Relaxed structures: PbSnSSe

Shear strain was applied to PbSnSSe between [1-100] and [0001]. The strain is the decrease of the right angle between them, in hundredths of a radian. Only the atoms relaxed in the strained cells.

PbSnSSe (R3m), +2.25% shear strain between [1-100] and [0001], relaxed in PBE (VASP):
{"group": "Cm", "cell": {"a": 7.389, "b": 4.266, "c": 7.366, "beta": 108.24}, "sites": [["Pb", "2a", 0.4892, 0.5, 0.9813], ["S", "2a", 0.258, 0, 0.7513], ["Se", "2a", 0.2611, 0.5, 0.2654], ["Sn", "2a", 0.4917, 0, 0.502]]}

PbSnSSe (R3m), +4.5% shear strain between [1-100] and [0001], relaxed in PBE (VASP):
{"group": "Cm", "cell": {"a": 7.391, "b": 4.266, "c": 7.315, "beta": 107.08}, "sites": [["Pb", "2a", 0.4871, 0.5, 0.9792], ["S", "2a", 0.2613, 0, 0.7537], ["Se", "2a", 0.2637, 0.5, 0.2672], ["Sn", "2a", 0.4879, 0, 0.4999]]}

PbSnSSe (R3m), +6.75% shear strain between [1-100] and [0001], relaxed in PBE (VASP):
{"group": "Cm", "cell": {"a": 7.393, "b": 4.266, "c": 7.264, "beta": 105.92}, "sites": [["Pb", "2a", 0.4852, 0.5, 0.977], ["S", "2a", 0.264, 0, 0.7561], ["Se", "2a", 0.2659, 0.5, 0.269], ["Sn", "2a", 0.4849, 0, 0.4978]]}
